Crystal record: Zn2Ti2SnO8 (C2/m)

Zn2Ti2SnO8 was modelled from Ca2Ti2SnO8 (C2/m) by replacing Ca by Zn.

How was it computed?
The DFT code relaxed the cell in HSE06, with the DFT code's soft PAW datasets, plane waves to 420 eV, Gaussian smearing of 0.02 eV. A copy was also relaxed with r2SCAN and the machine-learned potential SevenNet-0.

Computing times, on virtual CPUs of a shared AMD EPYC server
Method | k-points | One run
HSE06 | 5×5×5 | 95 s on 2 CPUs
r2SCAN | 5×5×5 | 52 s on 1 CPU
r2SCAN+rVV10 | 5×5×5 | 33 s on 1 CPU
LC-ωPBE | 3×3×3 | 68 s on 1 CPU
SevenNet-0 | n/a | under 1 s on 1 CPU
One run is the wall time to compute the 13-atom cell from scratch, at fixed geometry with those k-points, plus any analysis of its bands, orbitals and charges, which differs between methods. Semilocal runs correct the energies, forces and stresses of LC-ωPBE for a coarse k-mesh, and a single run's time leaves them out.

The cell's proportions changed by 29% as it relaxed.

What does the calculation predict?
Property | Method and value
Band gap (eV) | HSE06 gives 4.01, r2SCAN gives 2.68
Formation energy (eV/atom) | HSE06 gives −2.287, r2SCAN gives −2.408, SevenNet-0 gives −2.215
Volume per atom (Å³) | HSE06 gives 11.65, r2SCAN gives 11.60, SevenNet-0 gives 12.03
Bulk modulus (GPa) | SevenNet-0 gives 125
Harmonic-mean electron mass (m_e) | r2SCAN gives 1.162

In HSE06 the gap is indirect. LC-ωPBE typically makes a semiconductor's gap 4.5 eV too wide. The hybrid LC-ωPBE in a DFT program disagrees on the band gap, giving 9.57 eV.

What is known of its stability?
At 0 K, PBEsol in a DFT program finds no imaginary vibration at the zone centre.

Where are the atoms?
Monoclinic, C2/m (No. 12), with a = 10.368 Å, b = 6.073 Å, c = 5.216 Å, β = 112.8°
O 4i (0.1122, 0, 0.243), 4i (0.6085, 0, 0.224), 8j (0.3942, 0.260, 0.229)
Zn 4i (0.3153, 0, 0.339)
Ti 4g (0, 0.271, 0)
Sn 2c (0, 0, 1/2)

Ti has 6 O at 1.88 to 2.13 Å; Zn has 4 O at 1.96 to 2.10 Å; Sn has 6 O at 2.03 to 2.09 Å.